Relaxed structures: ZnSiN2

The amount of Ru in ZnSiN2 was varied, by putting it in place of one Zn atom in cells of 32 and 16 atoms. In each cell the atoms and the lattice relaxed.

ZnSiN2 (Pna21), relaxed in r2SCAN+D3(BJ):
{"group": "Pna2_1", "cell": {"a": 5.216, "b": 6.231, "c": 5.006}, "sites": [["N", "4a", 0.0558, 0.5991, 0.3468], ["N", "4a", 0.1073, 0.1516, 0.4049], ["Si", "4a", 0.0729, 0.6251, 0.0006], ["Zn", "4a", 0.0834, 0.1245, 0.9999]]}

ZnSiN2 (Pna21), relaxed in PBE0:
{"group": "Pna2_1", "cell": {"a": 5.238, "b": 6.262, "c": 5.018}, "sites": [["N", "4a", 0.0549, 0.5984, 0.3465], ["N", "4a", 0.1083, 0.1524, 0.4059], ["Si", "4a", 0.0723, 0.6252, 0.0006], ["Zn", "4a", 0.084, 0.1243, 0.9992]]}

Ru substituting for Zn in ZnSiN2 (Pna21), 12.5% Ru, spin-polarized, relaxed in r2SCAN:
32
Lattice="-5.2461 0.0043 -4.9848 5.2629 0.0047 -5.0024 0.0081 -6.3234 -4.9879" pbc="T T T"
N 0.571 -5.366 -13.01
Si -0.358 -3.959 -12.496
N -2.741 -5.679 -10.751
N 2.332 -5.703 -10.753
N -0.238 -3.817 -10.75
Zn 0.445 -5.54 -9.963
Zn 3.078 -3.953 -9.995
Zn -2.165 -3.922 -9.984
Si 0.411 -2.394 -9.99
N 0.31 -2.544 -8.257
N -2.057 -4.124 -7.954
N 3.2 -4.105 -7.969
N 0.571 -5.36 -7.801
Si -3.006 -5.533 -7.497
Si 2.302 -5.52 -7.467
Si -0.391 -3.915 -7.471
Zn -3.05 -2.365 -7.482
Zn 2.196 -2.368 -7.491
Zn -0.418 -0.776 -7.506
N -0.342 -3.65 -5.76
N -3.178 -2.18 -5.457
N 2.062 -2.198 -5.459
N 4.643 -1.077 -5.483
N -0.529 -0.932 -5.435
Ru 0.391 -5.535 -5.181
Si 0.396 -2.329 -4.965
Si -2.217 -0.786 -4.976
Si 3.002 -0.797 -4.994
N 2.913 -0.616 -3.263
N 0.301 -2.543 -3.24
N -2.332 -0.625 -3.244
Zn -0.457 -0.823 -2.484

Ru substituting for Zn in ZnSiN2 (Pna21), 12.5% Ru, spin-polarized, relaxed in PBEsol:
32
Lattice="-5.253 0.0066 -4.9794 5.2657 0.0051 -4.9926 0.0072 -6.2981 -4.9786" pbc="T T T"
N 0.564 -5.353 -13.035
Si -0.362 -3.946 -12.486
N 2.312 -5.669 -10.73
N -2.755 -5.648 -10.717
N -0.25 -3.809 -10.73
Zn -2.171 -3.897 -9.963
Zn 3.073 -3.944 -9.971
Si 0.41 -2.378 -9.973
Zn 0.438 -5.517 -9.94
N 0.312 -2.523 -8.234
N -2.332 -0.616 -8.227
N 3.195 -4.08 -7.958
N -2.068 -4.099 -7.949
N 0.565 -5.347 -7.769
Si -3.02 -5.51 -7.494
Si 2.302 -5.498 -7.451
Si -0.403 -3.897 -7.454
Zn -3.056 -2.355 -7.467
Zn 2.191 -2.36 -7.472
Zn -0.419 -0.765 -7.498
N -0.36 -3.644 -5.736
N -3.177 -2.184 -5.455
N 2.068 -2.194 -5.456
N 4.653 -1.052 -5.474
N -0.528 -0.919 -5.437
Ru 0.427 -5.502 -5.22
Si 0.4 -2.319 -4.954
Si -2.218 -0.791 -4.963
Si 3.006 -0.786 -4.985
N 0.309 -2.521 -3.225
N -2.327 -0.635 -3.228
Zn -0.463 -0.823 -2.47

Ru substituting for Zn in ZnSiN2 (Pna21), 12.5% Ru, spin-polarized, relaxed in r2SCAN+D3(BJ):
32
Lattice="-5.2267 0.0045 -4.9678 5.2443 0.0049 -4.9862 0.0085 -6.3019 -4.9711" pbc="T T T"
N 0.566 -5.35 -12.968
Si -0.357 -3.946 -12.455
N -2.729 -5.657 -10.713
N 2.322 -5.682 -10.716
N -0.237 -3.806 -10.713
Zn -2.157 -3.907 -9.951
Zn 3.065 -3.939 -9.962
Si 0.412 -2.387 -9.957
Zn 0.444 -5.52 -9.926
N 0.311 -2.533 -8.229
N -2.051 -4.108 -7.929
N 3.186 -4.089 -7.944
N 0.567 -5.344 -7.775
Si -2.997 -5.514 -7.472
Zn -3.036 -2.358 -7.457
Zn 2.19 -2.36 -7.466
Zn -0.415 -0.774 -7.479
Si 2.293 -5.501 -7.443
Si -0.391 -3.901 -7.447
N -0.341 -3.638 -5.74
N 4.629 -1.073 -5.467
N -3.163 -2.174 -5.44
N 2.057 -2.192 -5.442
N -0.525 -0.927 -5.418
Ru 0.388 -5.517 -5.164
Si -2.207 -0.783 -4.959
Si 2.992 -0.793 -4.978
Si 0.397 -2.321 -4.948
N 2.904 -0.615 -3.252
N 0.301 -2.533 -3.228
N -2.323 -0.624 -3.231
Zn -0.453 -0.82 -2.477

Ru substituting for Zn in ZnSiN2 (Pna21), 12.5% Ru, spin-polarized, relaxed in PBE0:
32
Lattice="-5.2574 0.0056 -4.9766 5.2675 0.0013 -4.9871 0.0076 -6.332 -4.9775" pbc="T T T"
N 0.575 -5.371 -13.001
Si -0.358 -3.972 -12.474
N -2.742 -5.692 -10.72
N 2.33 -5.716 -10.727
N -0.236 -3.824 -10.727
Zn 3.066 -3.956 -9.971
Zn -2.165 -3.923 -9.964
Si 0.399 -2.394 -9.968
Zn 0.442 -5.552 -9.943
N 0.302 -2.553 -8.237
N -2.059 -4.134 -7.934
N 3.208 -4.12 -7.944
N 0.573 -5.367 -7.744
Si -3.015 -5.54 -7.487
Zn -3.062 -2.37 -7.47
Zn 2.192 -2.379 -7.475
Zn -0.423 -0.773 -7.502
Si 2.31 -5.531 -7.445
Si -0.398 -3.92 -7.447
N -0.356 -3.653 -5.74
N 4.641 -1.078 -5.461
N -3.192 -2.176 -5.443
N 2.056 -2.202 -5.442
N -0.535 -0.936 -5.42
Ru 0.422 -5.528 -5.212
Si 0.39 -2.334 -4.953
Si -2.222 -0.792 -4.962
Si 3 -0.802 -4.983
N 2.911 -0.616 -3.254
N 0.298 -2.548 -3.231
N -2.341 -0.626 -3.235
Zn -0.468 -0.83 -2.479

Ru substituting for Zn in ZnSiN2 (Pna21), 12.5% Ru, spin-polarized, relaxed in HSE06:
32
Lattice="-5.2581 0.0055 -4.9775 5.2685 0.0015 -4.9883 0.0076 -6.3337 -4.9785" pbc="T T T"
N 0.575 -5.372 -13.005
Si -0.358 -3.973 -12.477
N -2.744 -5.693 -10.722
N 2.33 -5.718 -10.73
N -0.236 -3.824 -10.73
Zn 3.068 -3.958 -9.973
Zn -2.165 -3.924 -9.966
Si 0.399 -2.395 -9.97
Zn 0.442 -5.554 -9.945
N 0.302 -2.554 -8.239
N -2.059 -4.135 -7.935
N 3.209 -4.121 -7.946
N 0.573 -5.368 -7.747
Si -3.015 -5.541 -7.489
Zn -3.063 -2.371 -7.472
Zn 2.192 -2.38 -7.477
Zn -0.423 -0.773 -7.504
Si 2.31 -5.532 -7.447
Si -0.398 -3.921 -7.449
N -0.355 -3.655 -5.741
N 4.642 -1.077 -5.462
N -3.193 -2.177 -5.444
N 2.057 -2.202 -5.443
N -0.536 -0.937 -5.421
Ru 0.422 -5.53 -5.211
Si 0.39 -2.335 -4.955
Si -2.222 -0.792 -4.964
Si 3.001 -0.801 -4.984
N 2.912 -0.616 -3.255
N 0.298 -2.549 -3.232
N -2.341 -0.626 -3.235
Zn -0.468 -0.83 -2.479

Ru substituting for Zn in ZnSiN2 (Pna21), 25% Ru, spin-polarized, relaxed in r2SCAN:
16
Lattice="-0.0244 -0.0074 5.0085 5.2263 0.0045 -0.0254 0.0049 6.4106 -0.0089" pbc="T T T"
Si 0.405 4.012 0.013
Si 2.995 5.601 -0.005
N 0.291 3.822 1.736
N 2.889 5.782 1.724
N 3.15 2.236 2.013
N 0.527 0.966 2.13
Si 2.247 0.803 2.49
Si 4.832 2.421 2.465
Zn 2.178 4.009 2.496
Zn 4.786 5.592 2.472
N 2.412 0.623 4.214
N 4.915 2.665 4.192
N 2.044 4.184 4.528
N 4.63 5.344 4.513
Ru 0.301 0.793 4.876
Zn 3.029 2.402 4.99

Ru substituting for Zn in ZnSiN2 (Pna21), 25% Ru, spin-polarized, relaxed in PBEsol:
16
Lattice="-0.0221 -0.0137 5.0049 5.2097 0.009 -0.023 0.0105 6.3844 -0.017" pbc="T T T"
Zn 3.049 2.393 -0.009
Si 0.417 3.998 0.013
Si 2.989 5.58 -0.001
N 0.3 3.82 1.74
N 2.898 5.747 1.734
N 3.135 2.235 2.011
N 0.525 0.953 2.072
Si 2.232 0.799 2.486
Si 4.821 2.411 2.456
Zn 2.177 3.993 2.5
Zn 4.787 5.582 2.473
N 2.358 0.623 4.231
N 4.905 2.641 4.192
N 2.06 4.145 4.517
N 4.631 5.335 4.497
Ru 0.299 0.782 4.851

Ru substituting for Zn in ZnSiN2 (Pna21), 25% Ru, spin-polarized, relaxed in r2SCAN+D3(BJ):
16
Lattice="-0.0246 -0.0082 4.9915 5.207 0.0044 -0.0256 0.0049 6.3899 -0.0099" pbc="T T T"
Si 0.405 3.999 0.012
Si 2.985 5.583 -0.006
N 0.291 3.811 1.731
N 2.879 5.761 1.719
N 3.135 2.23 2.003
N 0.522 0.96 2.121
Si 2.237 0.8 2.481
Si 4.812 2.413 2.455
Zn 2.172 3.995 2.487
Zn 4.771 5.572 2.463
N 2.403 0.622 4.201
N 4.893 2.656 4.178
N 2.038 4.168 4.51
N 4.614 5.327 4.495
Ru 0.3 0.79 4.862
Zn 3.015 2.395 4.971

Ru substituting for Zn in ZnSiN2 (Pna21), 25% Ru, spin-polarized, relaxed in PBE0:
16
Lattice="-0.0376 -0.0048 5.0027 5.2306 0.0021 -0.0391 0.0021 6.412 -0.0055" pbc="T T T"
Si 0.406 4.009 0.018
Si 2.989 5.607 -0.017
N 0.283 3.823 1.741
N 2.88 5.79 1.71
N 3.149 2.241 2.002
N 0.518 0.973 2.115
Si 2.241 0.808 2.475
Si 4.83 2.42 2.453
Zn 2.172 4.013 2.485
Zn 4.775 5.593 2.457
N 2.411 0.622 4.185
N 4.925 2.648 4.189
N 2.029 4.19 4.521
N 4.623 5.349 4.515
Ru 0.275 0.781 4.895
Zn 3.018 2.403 4.967

Ru substituting for Zn in ZnSiN2 (Pna21), 25% Ru, spin-polarized, relaxed in HSE06:
16
Lattice="-0.0379 -0.0049 5.0037 5.2313 0.0021 -0.0394 0.002 6.4124 -0.0057" pbc="T T T"
Si 0.406 4.01 0.018
Si 2.989 5.608 -0.017
N 0.282 3.824 1.741
N 2.88 5.791 1.71
N 3.149 2.241 2.002
N 0.518 0.974 2.113
Si 2.241 0.808 2.475
Si 4.83 2.42 2.453
Zn 2.172 4.013 2.485
Zn 4.776 5.594 2.458
N 2.408 0.621 4.186
N 4.926 2.647 4.189
N 2.029 4.19 4.522
N 4.624 5.35 4.516
Ru 0.276 0.781 4.897
Zn 3.018 2.402 4.968
